Relaxed structures: ScVO3

A uniaxial stress strained ScVO3 along [010]. Positive strain is tensile. Indices refer to the conventional cell of the ordered crystal (Pnma). The atoms and the rest of the lattice relaxed, so that the only stress is the imposed one.

ScVO3 (Pnma), spin-polarized, relaxed in HSE06:
{"group": "Pnma", "cell": {"a": 5.431, "b": 7.443, "c": 5.048}, "sites": [["O", "4c", 0.0658, 0.75, 0.1412], ["O", "8d", 0.1825, 0.571, 0.6863], ["Sc", "4c", 0.0686, 0.25, 0.4767], ["V", "4a", 0, 0, 0]]}

ScVO3 (Pnma), spin-polarized, relaxed in PBEsol:
{"group": "Pnma", "cell": {"a": 5.39, "b": 7.398, "c": 4.986}, "sites": [["O", "4c", 0.0624, 0.75, 0.141], ["O", "8d", 0.1907, 0.5698, 0.683], ["Sc", "4c", 0.074, 0.25, 0.4744], ["V", "4a", 0, 0, 0]]}

ScVO3 (Pnma), -0.5% uniaxial strain along [010], spin-polarized, relaxed in HSE06:
{"group": "Pnma", "cell": {"a": 5.441, "b": 7.404, "c": 5.055}, "sites": [["O", "4c", 0.066, 0.75, 0.1412], ["O", "8d", 0.1819, 0.5705, 0.686], ["Sc", "4c", 0.0687, 0.25, 0.4775], ["V", "4a", 0, 0, 0]]}

ScVO3 (Pnma), -0.5% uniaxial strain along [010], spin-polarized, relaxed in PBEsol:
{"group": "Pnma", "cell": {"a": 5.398, "b": 7.361, "c": 4.991}, "sites": [["O", "4c", 0.0626, 0.75, 0.1411], ["O", "8d", 0.1902, 0.5692, 0.6825], ["Sc", "4c", 0.0742, 0.25, 0.475], ["V", "4a", 0, 0, 0]]}

ScVO3 (Pnma), -0.5% uniaxial strain along [010], spin-polarized, relaxed in r2SCAN:
{"group": "Pnma", "cell": {"a": 5.467, "b": 7.363, "c": 5.047}, "sites": [["O", "4c", 0.0655, 0.75, 0.1417], ["O", "8d", 0.1824, 0.5695, 0.6845], ["Sc", "4c", 0.0719, 0.25, 0.4771], ["V", "4a", 0, 0, 0]]}

ScVO3 (Pnma), +0.5% uniaxial strain along [010], spin-polarized, relaxed in HSE06:
{"group": "Pnma", "cell": {"a": 5.423, "b": 7.478, "c": 5.042}, "sites": [["O", "4c", 0.0655, 0.75, 0.1415], ["O", "8d", 0.1832, 0.5716, 0.6867], ["Sc", "4c", 0.0684, 0.25, 0.476], ["V", "4a", 0, 0, 0]]}

ScVO3 (Pnma), +0.5% uniaxial strain along [010], spin-polarized, relaxed in PBEsol:
{"group": "Pnma", "cell": {"a": 5.381, "b": 7.435, "c": 4.979}, "sites": [["O", "4c", 0.0622, 0.75, 0.1412], ["O", "8d", 0.1914, 0.5705, 0.6837], ["Sc", "4c", 0.0741, 0.25, 0.4734], ["V", "4a", 0, 0, 0]]}

ScVO3 (Pnma), +0.5% uniaxial strain along [010], spin-polarized, relaxed in r2SCAN:
{"group": "Pnma", "cell": {"a": 5.451, "b": 7.437, "c": 5.034}, "sites": [["O", "4c", 0.0644, 0.75, 0.1418], ["O", "8d", 0.1833, 0.5706, 0.6853], ["Sc", "4c", 0.072, 0.25, 0.4753], ["V", "4a", 0, 0, 0]]}

ScVO3 (Pnma), +1% uniaxial strain along [010], spin-polarized, relaxed in HSE06:
{"group": "Pnma", "cell": {"a": 5.413, "b": 7.515, "c": 5.036}, "sites": [["O", "4c", 0.0655, 0.75, 0.1415], ["O", "8d", 0.1839, 0.572, 0.6869], ["Sc", "4c", 0.0681, 0.25, 0.4755], ["V", "4a", 0, 0, 0]]}

ScVO3 (Pnma), +1% uniaxial strain along [010], spin-polarized, relaxed in PBEsol:
{"group": "Pnma", "cell": {"a": 5.373, "b": 7.472, "c": 4.976}, "sites": [["O", "4c", 0.0621, 0.75, 0.1408], ["O", "8d", 0.1919, 0.5708, 0.6838], ["Sc", "4c", 0.0735, 0.25, 0.4732], ["V", "4a", 0, 0, 0]]}

ScVO3 (Pnma), +1% uniaxial strain along [010], spin-polarized, relaxed in r2SCAN:
{"group": "Pnma", "cell": {"a": 5.443, "b": 7.475, "c": 5.028}, "sites": [["O", "4c", 0.0642, 0.75, 0.1415], ["O", "8d", 0.1835, 0.571, 0.6855], ["Sc", "4c", 0.0716, 0.25, 0.4748], ["V", "4a", 0, 0, 0]]}

ScVO3 (Pnma), +1% uniaxial strain along [010], other dimensions held, spin-polarized, relaxed in HSE06:
{"group": "Pnma", "cell": {"a": 5.431, "b": 7.515, "c": 5.05}, "sites": [["O", "4c", 0.0659, 0.75, 0.1414], ["O", "8d", 0.1835, 0.5719, 0.6871], ["Sc", "4c", 0.0677, 0.25, 0.476], ["V", "4a", 0, 0, 0]]}

ScVO3 (Pnma), +1% uniaxial strain along [010], other dimensions held, spin-polarized, relaxed in PBEsol:
{"group": "Pnma", "cell": {"a": 5.39, "b": 7.472, "c": 4.986}, "sites": [["O", "4c", 0.0625, 0.75, 0.1409], ["O", "8d", 0.1918, 0.5707, 0.684], ["Sc", "4c", 0.0732, 0.25, 0.4736], ["V", "4a", 0, 0, 0]]}

ScVO3 (Pnma), +1% uniaxial strain along [010], other dimensions held, spin-polarized, relaxed in r2SCAN:
{"group": "Pnma", "cell": {"a": 5.459, "b": 7.475, "c": 5.04}, "sites": [["O", "4c", 0.0646, 0.75, 0.1415], ["O", "8d", 0.1833, 0.5709, 0.6857], ["Sc", "4c", 0.0712, 0.25, 0.4753], ["V", "4a", 0, 0, 0]]}
